Relaxed structures from a DFT study of Cu on Zr's site in ZrO2 (Pca21)

They can include metastable forms and reference structures, such as a clean host or a free molecule. Learned potentials proposed many of the starting structures, and made any amorphous part.

A periodic cell (CuO128Zr63, charge +1, atomic moments summing to 1.9 μB), relaxed in r2SCAN:
192
Lattice="0 10.1442 10.1948 0 10.1442 -10.1948 -10.5722 10.1442 0" pbc="T T T"
O -1.14 10.314 -8.968
O -3.889 15.067 -8.885
O -6.502 15.404 -8.907
O -9.092 20.055 -8.847
O -1.881 13.024 -8.423
O -7.215 18.095 -8.383
Zr -2.762 11.333 -7.669
Zr -0.146 8.947 -7.643
Zr -5.46 14.034 -7.63
Zr -8.086 16.398 -7.648
O -1.415 10.329 -6.388
O -4.077 15.038 -6.357
O -6.722 15.391 -6.356
O -9.336 20.094 -6.343
O -3.35 12.339 -5.854
O -0.707 7.962 -5.814
O -5.995 13.02 -5.821
O -0.716 13.025 -5.817
O -8.633 17.405 -5.819
O -3.355 17.413 -5.815
O -5.999 18.092 -5.824
O -8.621 22.483 -5.791
Zr -2.478 8.962 -5.107
Zr -5.111 11.324 -5.114
Zr -7.77 14.009 -5.102
Zr -2.491 14.028 -5.095
Zr -10.404 16.414 -5.118
Zr -5.131 16.401 -5.087
Zr -7.767 19.107 -5.094
Zr -10.404 21.47 -5.107
O -1.193 5.28 -3.806
O -3.865 9.956 -3.826
O -6.516 10.339 -3.828
O -1.221 10.327 -3.831
O -9.141 15.037 -3.83
O -3.865 15.025 -3.811
O -6.507 15.389 -3.811
O -1.217 15.383 -3.816
O -9.147 20.101 -3.81
O -3.851 20.092 -3.822
O -6.496 20.485 -3.815
O -9.142 25.174 -3.809
O -1.94 7.941 -3.276
O -4.582 12.334 -3.287
O -7.231 13.012 -3.261
O -1.943 13.014 -3.275
O -9.851 17.409 -3.28
O -4.583 17.405 -3.264
O -7.216 18.112 -3.266
O -1.911 18.068 -3.317
O -9.87 22.473 -3.272
O -7.214 23.178 -3.265
Zr -0.071 3.901 -2.645
Zr -5.443 8.959 -2.57
Zr -0.167 8.958 -2.565
Zr -8.112 11.27 -2.605
Zr -2.811 11.326 -2.551
Zr -5.46 14.022 -2.555
Zr -8.083 16.426 -2.556
Zr -2.798 16.403 -2.561
Zr -8.092 21.474 -2.553
Zr -2.779 6.239 -2.517
Zr -0.165 14.022 -2.547
Zr -5.44 19.121 -2.546
O -1.54 20.336 -1.377
O -4.082 9.95 -1.271
O -1.438 10.309 -1.277
O -6.731 10.368 -1.271
O -4.081 15.009 -1.257
O -9.319 15.055 -1.285
O -6.676 15.449 -1.267
O -1.435 15.391 -1.267
O -9.371 20.091 -1.267
O -4.112 20.143 -1.264
O -6.73 20.484 -1.266
O -9.36 25.165 -1.267
O -1.397 5.008 -1.243
O -0.739 7.88 -0.77
O -10.437 12.733 -0.768
O -3.331 7.227 -0.702
O -5.987 7.98 -0.738
O -3.404 12.35 -0.739
O -8.973 12.504 -0.738
O -6.15 12.983 -0.74
O -0.732 13.009 -0.731
O -8.632 17.405 -0.712
O -3.347 17.415 -0.746
O -5.989 18.116 -0.712
O -0.699 18.066 -0.718
O -8.634 22.479 -0.723
O -3.212 22.498 -0.724
O -5.959 23.177 -0.726
O -8.626 27.543 -0.716
Zr -5.156 6.284 0.003
Zr -7.765 8.961 -0.022
Zr -2.49 8.958 -0.008
Zr -5.136 11.324 -0.003
Zr -2.489 14.034 0
Zr -7.713 14.173 0.035
Zr -10.408 16.385 0.004
Zr -5.088 16.43 -0.013
Zr -7.762 19.107 -0.003
Zr -2.459 19.12 -0.018
Zr -10.409 21.472 -0.009
Zr -5.108 21.483 0.002
Zr -7.763 24.177 -0.007
Zr -10.408 26.53 0
Zr -2.603 3.939 0.099
Cu -10.174 11.157 0.36
O -1.236 5.274 1.289
O -3.861 9.968 1.268
O -6.498 10.338 1.285
O -1.215 10.323 1.258
O -9.163 15.019 1.299
O -3.859 15.04 1.292
O -6.511 15.43 1.278
O -1.216 15.402 1.284
O -9.136 20.104 1.272
O -3.818 20.128 1.281
O -6.468 20.48 1.272
O -9.135 25.159 1.282
O -4.573 7.283 1.822
O -1.933 7.968 1.816
O -4.584 12.348 1.814
O -7.232 13.041 1.801
O -1.933 13.022 1.82
O -9.862 17.406 1.807
O -4.56 17.418 1.819
O -1.921 18.116 1.846
O -9.862 22.472 1.821
O -4.518 22.531 1.788
O -7.198 23.159 1.812
O -9.86 27.531 1.839
O -7.22 18.114 1.851
O -9.863 12.264 1.968
Zr -0.155 8.967 2.531
Zr -2.803 11.33 2.539
Zr -0.155 14.029 2.544
Zr -5.426 19.11 2.543
Zr -8.079 21.468 2.531
Zr -0.163 3.891 2.568
Zr -2.798 6.295 2.578
Zr -5.448 8.965 2.552
Zr -8.044 11.346 2.598
Zr -5.438 14.04 2.561
Zr -8.1 16.424 2.574
Zr -2.792 16.409 2.553
O -1.432 5.245 3.832
O -4.06 9.966 3.822
O -6.695 10.327 3.845
O -1.413 10.333 3.801
O -9.36 15.038 3.844
O -4.062 15.028 3.845
O -6.706 15.409 3.828
O -1.425 15.401 3.838
O -9.337 20.086 3.818
O -4.05 20.106 3.818
O -6.693 20.476 3.818
O -9.356 25.17 3.829
O -0.708 7.94 4.335
O -8.623 22.471 4.332
O -3.337 12.34 4.376
O -5.998 13.017 4.356
O -0.7 13.031 4.373
O -8.636 17.405 4.382
O -3.348 17.409 4.374
O -5.978 18.101 4.381
Zr -2.459 8.965 5.094
Zr -5.108 11.331 5.104
Zr -2.465 14.027 5.113
Zr -7.761 14.052 5.108
Zr -10.421 16.411 5.125
Zr -5.107 16.404 5.108
Zr -7.75 19.099 5.077
Zr -10.403 21.463 5.058
O -1.192 10.331 6.341
O -3.828 15.033 6.403
O -6.49 15.405 6.377
O -9.14 20.085 6.369
O -9.793 22.495 6.82
O -4.553 12.352 6.913
O -9.862 17.41 6.936
O -4.551 17.399 6.943
O -7.207 18.1 6.918
O -1.846 13.015 6.952
Zr -2.771 11.312 7.631
Zr -5.441 14.034 7.643
Zr -8.101 16.408 7.645
Zr -0.163 8.994 7.697
O -6.72 15.41 8.93
O -4.097 15.046 8.954
O -9.329 20.13 8.96

A periodic cell (CuO128Zr63, charge +3), relaxed in r2SCAN:
192
Lattice="0 10.1442 10.1948 0 10.1442 -10.1948 -10.5722 10.1442 0" pbc="T T T"
O -1.193 10.263 -8.885
O -3.846 15.019 -8.923
O -6.492 15.407 -8.92
O -9.2 20.212 -8.944
O -1.718 12.975 -8.431
O -7.241 18.128 -8.352
Zr -2.777 11.353 -7.651
Zr -8.081 16.381 -7.66
Zr -0.16 8.888 -7.586
Zr -5.447 14.036 -7.647
O -1.424 10.324 -6.375
O -4.066 15.038 -6.37
O -6.713 15.397 -6.368
O -9.32 20.108 -6.397
O -8.754 22.562 -6.063
O -3.358 12.343 -5.858
O -0.742 13.019 -5.877
O -0.71 7.959 -5.794
O -5.994 13.022 -5.834
O -8.648 17.408 -5.84
O -3.36 17.418 -5.835
O -5.992 18.085 -5.824
Zr -2.505 8.954 -5.097
Zr -5.125 11.324 -5.114
Zr -7.762 14.015 -5.115
Zr -2.503 14.018 -5.084
Zr -10.402 16.392 -5.116
Zr -5.128 16.391 -5.092
Zr -7.759 19.067 -5.081
Zr -10.421 21.467 -5.119
O -1.21 5.283 -3.83
O -3.874 9.956 -3.822
O -6.523 10.339 -3.827
O -1.222 10.331 -3.833
O -9.139 15.041 -3.837
O -3.869 15.017 -3.819
O -6.507 15.386 -3.814
O -1.217 15.382 -3.832
O -9.142 20.113 -3.848
O -3.835 20.107 -3.803
O -6.481 20.46 -3.822
O -9.129 25.175 -3.808
O -9.825 22.504 -3.361
O -1.944 7.957 -3.268
O -4.576 12.337 -3.291
O -7.232 13.005 -3.275
O -1.929 13.006 -3.296
O -9.849 17.409 -3.28
O -4.569 17.401 -3.274
O -7.207 18.1 -3.268
O -1.923 18.072 -3.292
O -7.19 23.133 -3.332
Zr -0.097 3.931 -2.648
Zr -5.45 8.957 -2.565
Zr -0.168 8.962 -2.569
Zr -8.107 11.288 -2.613
Zr -2.81 11.321 -2.552
Zr -5.462 14.015 -2.552
Zr -0.15 14.02 -2.561
Zr -8.083 16.417 -2.557
Zr -2.805 16.369 -2.564
Zr -8.074 21.457 -2.56
Zr -2.794 6.25 -2.541
Zr -5.419 19.108 -2.546
O -1.413 5.176 -1.272
O -4.083 9.952 -1.272
O -6.741 10.345 -1.271
O -1.431 10.321 -1.28
O -9.332 15.038 -1.272
O -4.074 15.005 -1.274
O -6.684 15.446 -1.266
O -1.423 15.385 -1.283
O -9.35 20.092 -1.29
O -4.034 20.104 -1.259
O -6.691 20.478 -1.277
O -9.345 25.157 -1.277
O -1.395 20.396 -1.219
O -0.517 2.846 -0.804
O -0.722 13.002 -0.753
O -8.636 22.479 -0.759
O -3.343 7.243 -0.712
O -0.719 7.934 -0.745
O -5.994 7.953 -0.729
O -3.395 12.341 -0.736
O -8.735 12.442 -0.734
O -6.116 13.005 -0.738
O -8.625 17.395 -0.705
O -3.35 17.372 -0.74
O -5.974 18.109 -0.718
O -0.705 18.066 -0.723
O -3.26 22.485 -0.72
O -5.97 23.156 -0.743
O -8.617 27.528 -0.71
Zr -2.489 3.904 0.039
Zr -5.121 6.236 -0.03
Zr -7.725 8.919 -0.007
Zr -2.487 8.966 -0.011
Cu -10.537 10.352 -0.008
Zr -5.137 11.331 -0.017
O -10.001 12.491 0.003
Zr -2.483 14.027 -0.01
Zr -7.742 14.169 0.026
Zr -10.41 16.421 -0.014
Zr -5.112 16.399 -0.01
Zr -2.525 19.031 0.036
Zr -7.749 19.11 -0.009
Zr -10.406 21.464 -0.015
Zr -5.095 21.474 -0.003
Zr -7.76 24.159 -0.008
Zr -10.403 26.513 -0.015
O -1.255 5.312 1.284
O -3.861 9.96 1.274
O -6.483 10.303 1.283
O -1.214 10.334 1.268
O -9.202 14.999 1.328
O -3.88 15.013 1.277
O -6.526 15.403 1.29
O -1.217 15.392 1.271
O -9.135 20.099 1.266
O -3.828 20.119 1.294
O -6.469 20.48 1.269
O -9.135 25.161 1.274
O -4.592 7.25 1.806
O -1.946 7.982 1.832
O -4.622 12.329 1.819
O -7.348 12.989 1.779
O -1.943 13.02 1.816
O -9.876 17.402 1.826
O -4.561 17.417 1.795
O -7.219 18.106 1.833
O -9.853 22.479 1.804
O -4.489 22.528 1.788
O -7.187 23.156 1.806
O -9.85 27.549 1.809
O -1.936 18.069 1.852
Zr -2.837 6.305 2.537
Zr -0.16 8.974 2.541
Zr -2.808 11.33 2.536
Zr -0.159 14.021 2.536
Zr -2.82 16.367 2.548
Zr -5.432 19.105 2.543
Zr -8.084 21.468 2.531
Zr -0.239 4.065 2.633
Zr -5.415 8.938 2.553
Zr -7.954 11.247 2.595
Zr -5.467 14.018 2.559
Zr -8.106 16.437 2.577
O -1.427 5.275 3.815
O -4.068 9.962 3.836
O -6.687 10.311 3.843
O -1.429 10.344 3.824
O -4.097 15.013 3.826
O -6.739 15.38 3.833
O -1.431 15.396 3.824
O -9.348 20.104 3.819
O -4.058 20.11 3.821
O -6.699 20.476 3.816
O -9.351 25.171 3.816
O -9.379 15.082 3.873
O -6.054 12.967 4.326
O -8.635 22.472 4.349
O -0.705 7.971 4.383
O -3.359 12.348 4.366
O -0.706 13.032 4.376
O -8.639 17.424 4.381
O -3.356 17.393 4.372
O -5.992 18.092 4.365
Zr -2.483 8.97 5.089
Zr -5.093 11.331 5.121
Zr -7.79 14.028 5.086
Zr -2.479 14.032 5.097
Zr -10.409 16.44 5.141
Zr -5.127 16.4 5.104
Zr -7.751 19.109 5.076
Zr -10.411 21.474 5.075
O -1.214 10.336 6.393
O -3.849 15.027 6.379
O -6.5 15.385 6.37
O -9.157 20.075 6.369
O -4.521 12.335 6.928
O -1.883 13.036 6.943
O -9.848 17.386 6.943
O -4.576 17.397 6.934
O -7.216 18.096 6.915
O -9.822 22.491 6.87
Zr -0.187 8.917 7.604
Zr -5.436 14.027 7.634
Zr -8.065 16.387 7.647
Zr -2.764 11.343 7.657
O -4.06 15.014 8.926
O -6.697 15.385 8.918
O -9.324 20.048 8.898

A periodic cell (CuO128Zr63, atomic moments summing to 0.9 μB), relaxed in r2SCAN:
192
Lattice="0 10.1442 10.1948 0 10.1442 -10.1948 -10.5722 10.1442 0" pbc="T T T"
O -1.143 10.448 -9.032
O -3.863 15.026 -8.923
O -6.507 15.416 -8.917
O -7.262 18.146 -8.355
O -1.952 13.087 -8.293
Zr -0.155 9.012 -7.716
Zr -2.797 11.351 -7.669
Zr -5.457 14.039 -7.647
Zr -8.096 16.413 -7.647
O -1.406 10.347 -6.421
O -4.078 15.033 -6.371
O -6.725 15.398 -6.366
O -9.323 20.087 -6.41
O -0.697 7.969 -5.85
O -3.349 12.329 -5.819
O -5.996 13.028 -5.81
O -0.703 13.054 -5.775
O -8.635 17.394 -5.81
O -3.367 17.413 -5.84
O -5.998 18.094 -5.837
O -8.62 22.481 -5.816
Zr -2.463 8.967 -5.13
Zr -5.125 11.324 -5.106
Zr -7.78 14.023 -5.09
Zr -2.49 14.03 -5.092
Zr -10.424 16.412 -5.097
Zr -5.13 16.399 -5.101
Zr -7.766 19.098 -5.114
Zr -10.399 21.477 -5.134
O -1.217 10.333 -3.854
O -1.196 5.24 -3.794
O -3.858 9.949 -3.834
O -6.51 10.328 -3.82
O -9.153 15.014 -3.804
O -3.866 15.028 -3.818
O -6.508 15.391 -3.819
O -1.213 15.388 -3.813
O -9.152 20.1 -3.846
O -3.862 20.086 -3.831
O -6.507 20.473 -3.827
O -9.139 25.177 -3.808
O -1.929 7.937 -3.303
O -4.589 12.326 -3.272
O -1.949 13.025 -3.261
O -9.861 17.402 -3.272
O -4.585 17.401 -3.279
O -7.227 18.091 -3.284
O -1.921 18.057 -3.337
O -9.871 22.468 -3.283
O -7.224 23.17 -3.279
O -7.249 13.017 -3.236
Zr -5.44 8.952 -2.567
Zr -0.168 8.96 -2.576
Zr -2.808 11.323 -2.566
Zr -5.467 14.022 -2.555
Zr -0.164 14.021 -2.555
Zr -8.091 16.396 -2.556
Zr -2.8 16.404 -2.562
Zr -5.456 19.102 -2.561
Zr -8.096 21.469 -2.566
Zr -0.132 3.834 -2.528
Zr -2.783 6.233 -2.54
Zr -8.129 11.273 -2.527
O -1.546 20.328 -1.401
O -4.057 9.943 -1.28
O -6.677 10.341 -1.275
O -1.427 10.319 -1.292
O -9.339 15.007 -1.255
O -4.086 15.015 -1.264
O -6.713 15.402 -1.268
O -1.437 15.392 -1.269
O -9.367 20.092 -1.286
O -4.128 20.112 -1.277
O -6.738 20.47 -1.276
O -9.36 25.157 -1.269
O -1.411 5.148 -1.243
O -0.726 7.916 -0.758
O -3.341 7.243 -0.727
O -5.996 7.951 -0.737
O -3.374 12.338 -0.734
O -6.065 12.999 -0.725
O -0.721 13.018 -0.726
O -8.642 17.394 -0.725
O -3.359 17.415 -0.749
O -6.007 18.092 -0.733
O -0.709 18.067 -0.731
O -8.641 22.479 -0.734
O -3.338 22.462 -0.718
O -5.997 23.17 -0.732
O -8.611 27.508 -0.7
O -0.613 2.783 -0.577
O -8.699 12.258 -0.583
Zr -2.473 3.83 0.044
Zr -5.125 6.244 -0.022
Zr -7.778 8.97 -0.048
Zr -2.482 8.956 -0.017
Zr -5.119 11.313 -0.015
Zr -2.487 14.034 -0.006
Zr -7.771 14.054 0.02
Zr -10.409 16.391 -0.003
Zr -5.119 16.405 -0.016
Zr -7.772 19.098 -0.012
Zr -2.476 19.126 -0.049
Zr -10.409 21.472 -0.019
Zr -5.136 21.474 -0.011
Zr -7.773 24.179 -0.008
Zr -10.405 26.542 -0.011
Cu -10.252 11.477 0.267
O -9.185 10.08 1.201
O -1.226 5.294 1.295
O -3.863 9.96 1.265
O -6.507 10.336 1.27
O -1.22 10.332 1.253
O -9.158 15.027 1.301
O -3.852 15.046 1.281
O -6.508 15.406 1.272
O -1.216 15.424 1.287
O -9.144 20.107 1.262
O -3.833 20.121 1.264
O -6.494 20.471 1.272
O -9.146 25.178 1.289
O -4.593 7.262 1.808
O -1.943 7.964 1.815
O -4.582 12.345 1.813
O -1.936 13.034 1.822
O -7.22 13.052 1.846
O -9.859 17.414 1.807
O -4.564 17.418 1.81
O -7.215 18.102 1.826
O -1.927 18.173 1.824
O -9.865 22.482 1.815
O -4.575 22.491 1.818
O -7.217 23.17 1.814
O -9.855 27.59 1.803
O -9.867 12.336 2.036
Zr -2.817 6.266 2.54
Zr -5.448 8.961 2.537
Zr -0.164 8.967 2.526
Zr -8.04 11.339 2.549
Zr -2.808 11.333 2.534
Zr -0.16 14.037 2.548
Zr -2.79 16.429 2.541
Zr -5.432 19.112 2.538
Zr -8.09 21.474 2.533
Zr -0.186 3.957 2.589
Zr -5.432 14.046 2.552
Zr -8.093 16.418 2.556
O -1.44 5.279 3.844
O -4.067 9.966 3.813
O -6.696 10.337 3.828
O -1.421 10.336 3.797
O -4.059 15.044 3.826
O -6.707 15.415 3.826
O -1.432 15.41 3.838
O -9.349 20.101 3.802
O -4.056 20.111 3.811
O -6.704 20.481 3.817
O -9.367 25.183 3.833
O -9.36 15.056 3.853
O -0.704 7.957 4.342
O -3.344 12.339 4.37
O -5.99 13.033 4.369
O -0.703 13.03 4.375
O -8.635 17.416 4.375
O -3.347 17.419 4.357
O -5.98 18.105 4.368
O -8.637 22.481 4.354
Zr -2.472 8.959 5.079
Zr -5.117 11.33 5.093
Zr -2.466 14.03 5.107
Zr -7.759 14.054 5.103
Zr -10.418 16.432 5.131
Zr -5.111 16.408 5.097
Zr -7.758 19.113 5.084
Zr -10.408 21.46 5.071
O -1.214 10.331 6.328
O -9.149 20.109 6.336
O -3.842 15.03 6.376
O -6.491 15.401 6.372
O -4.582 12.334 6.91
O -9.858 17.41 6.938
O -4.559 17.393 6.928
O -7.209 18.092 6.908
O -9.855 22.455 6.922
O -1.917 13.016 6.952
Zr -2.799 11.302 7.634
Zr -5.439 14.028 7.64
Zr -8.091 16.406 7.649
Zr -0.168 8.999 7.67
O -4.065 15.017 8.922
O -6.709 15.394 8.919
O -9.257 19.984 8.857

A periodic cell (CuO128Zr63, charge +2, atomic moments summing to 0.9 μB), relaxed in r2SCAN:
192
Lattice="0 10.1442 10.1948 0 10.1442 -10.1948 -10.5722 10.1442 0" pbc="T T T"
O -1.128 10.285 -8.958
O -3.892 15.07 -8.879
O -6.511 15.411 -8.904
O -9.111 20.04 -8.855
O -1.859 13.005 -8.444
O -7.236 18.115 -8.38
Zr -2.769 11.341 -7.655
Zr -0.158 8.912 -7.611
Zr -5.462 14.038 -7.629
Zr -8.092 16.386 -7.646
O -1.421 10.32 -6.383
O -4.077 15.038 -6.352
O -6.721 15.395 -6.356
O -9.326 20.093 -6.356
O -3.354 12.342 -5.857
O -0.712 7.955 -5.8
O -5.996 13.02 -5.83
O -0.723 13.003 -5.85
O -8.641 17.406 -5.826
O -3.353 17.411 -5.81
O -5.999 18.089 -5.825
O -8.644 22.501 -5.834
Zr -2.49 8.96 -5.096
Zr -5.116 11.327 -5.111
Zr -7.766 14.013 -5.109
Zr -2.491 14.028 -5.092
Zr -10.401 16.406 -5.113
Zr -5.13 16.403 -5.082
Zr -7.763 19.097 -5.088
Zr -10.41 21.46 -5.104
O -1.19 5.275 -3.799
O -3.867 9.956 -3.818
O -6.511 10.338 -3.827
O -1.222 10.322 -3.829
O -9.141 15.034 -3.828
O -3.863 15.023 -3.808
O -6.508 15.389 -3.809
O -1.218 15.38 -3.818
O -9.148 20.097 -3.816
O -3.85 20.09 -3.816
O -6.496 20.479 -3.809
O -9.144 25.171 -3.81
O -1.942 7.935 -3.271
O -4.578 12.338 -3.286
O -7.216 13.009 -3.286
O -1.937 13.008 -3.284
O -9.849 17.406 -3.279
O -4.579 17.403 -3.26
O -7.215 18.105 -3.265
O -1.908 18.069 -3.308
O -9.865 22.474 -3.289
O -7.213 23.168 -3.275
Zr -0.076 3.91 -2.653
Zr -5.438 8.958 -2.571
Zr -0.169 8.953 -2.561
Zr -8.085 11.297 -2.611
Zr -5.45 14.029 -2.552
Zr -8.085 16.427 -2.551
Zr -2.798 16.398 -2.559
Zr -2.781 6.236 -2.509
Zr -2.81 11.326 -2.546
Zr -0.164 14.017 -2.547
Zr -5.44 19.117 -2.54
Zr -8.092 21.468 -2.55
O -1.548 20.334 -1.37
O -4.088 9.95 -1.265
O -6.745 10.35 -1.273
O -1.44 10.302 -1.273
O -9.335 15.043 -1.276
O -4.078 15.013 -1.254
O -1.435 15.388 -1.267
O -6.675 15.452 -1.265
O -9.372 20.085 -1.263
O -4.113 20.139 -1.259
O -6.733 20.48 -1.261
O -9.359 25.166 -1.268
O -1.395 4.973 -1.234
O -0.745 7.868 -0.772
O -8.861 12.524 -0.805
O -3.33 7.219 -0.695
O -5.981 7.972 -0.73
O -3.406 12.351 -0.738
O -10.313 12.61 -0.724
O -6.152 12.982 -0.748
O -0.734 13.003 -0.733
O -8.632 17.394 -0.703
O -3.347 17.414 -0.744
O -5.991 18.115 -0.708
O -0.708 18.06 -0.717
O -8.641 22.479 -0.729
O -3.217 22.495 -0.729
O -5.963 23.174 -0.726
O -8.639 27.556 -0.732
Zr -5.152 6.27 0.005
Zr -7.734 8.928 -0.025
Zr -2.491 8.955 -0.002
Zr -5.135 11.33 -0.001
Zr -2.489 14.033 0.002
Zr -7.702 14.193 0.042
Zr -10.41 16.386 0.013
Zr -5.088 16.434 -0.008
Zr -7.763 19.104 0.004
Zr -2.469 19.116 -0.021
Zr -10.41 21.468 -0.003
Zr -5.111 21.481 0.006
Zr -7.766 24.172 -0.007
Zr -10.416 26.522 -0.004
Zr -2.617 3.931 0.104
Cu -10.069 11.101 0.355
O -1.238 5.266 1.295
O -3.862 9.967 1.274
O -6.503 10.34 1.289
O -1.216 10.319 1.264
O -9.166 15.009 1.306
O -3.861 15.039 1.295
O -6.506 15.436 1.286
O -1.22 15.405 1.286
O -9.135 20.101 1.286
O -3.808 20.137 1.287
O -6.464 20.478 1.278
O -9.14 25.157 1.28
O -4.584 7.283 1.827
O -1.933 7.966 1.821
O -4.587 12.348 1.813
O -7.233 13.047 1.805
O -1.934 13.022 1.822
O -9.864 17.403 1.814
O -4.557 17.422 1.819
O -9.861 22.471 1.825
O -4.509 22.544 1.782
O -7.198 23.157 1.812
O -9.862 27.525 1.835
O -9.851 12.217 1.899
O -7.22 18.114 1.857
O -1.927 18.12 1.853
Zr -0.155 8.967 2.542
Zr -2.801 11.328 2.542
Zr -0.159 14.025 2.544
Zr -8.079 21.468 2.541
Zr -0.168 3.893 2.565
Zr -2.801 6.297 2.584
Zr -5.437 8.968 2.559
Zr -8.012 11.352 2.614
Zr -5.434 14.042 2.566
Zr -8.1 16.427 2.582
Zr -2.799 16.402 2.558
Zr -5.429 19.108 2.552
O -1.427 5.232 3.826
O -4.059 9.965 3.829
O -1.415 10.333 3.808
O -9.365 15.037 3.846
O -4.062 15.028 3.85
O -6.706 15.408 3.833
O -1.425 15.399 3.844
O -9.341 20.083 3.845
O -4.057 20.109 3.825
O -6.698 20.472 3.826
O -9.352 25.169 3.827
O -6.69 10.324 3.855
O -0.714 7.936 4.338
O -8.624 22.468 4.343
O -3.341 12.341 4.377
O -6.009 13.006 4.351
O -0.7 13.028 4.378
O -8.636 17.401 4.391
O -3.353 17.408 4.375
O -5.983 18.101 4.39
Zr -2.46 8.966 5.097
Zr -5.107 11.329 5.114
Zr -2.468 14.024 5.117
Zr -7.761 14.057 5.108
Zr -10.422 16.411 5.126
Zr -5.109 16.405 5.115
Zr -7.753 19.095 5.091
Zr -10.406 21.466 5.072
O -1.192 10.324 6.348
O -3.827 15.031 6.408
O -6.493 15.401 6.379
O -9.136 20.074 6.425
O -9.793 22.501 6.83
O -4.551 12.352 6.914
O -9.865 17.406 6.937
O -4.548 17.394 6.949
O -7.201 18.095 6.925
O -1.84 13.008 6.954
Zr -2.776 11.311 7.634
Zr -5.445 14.03 7.645
Zr -8.102 16.401 7.639
Zr -0.184 8.979 7.7
O -6.723 15.41 8.933
O -4.099 15.039 8.957
O -9.374 20.168 9.034
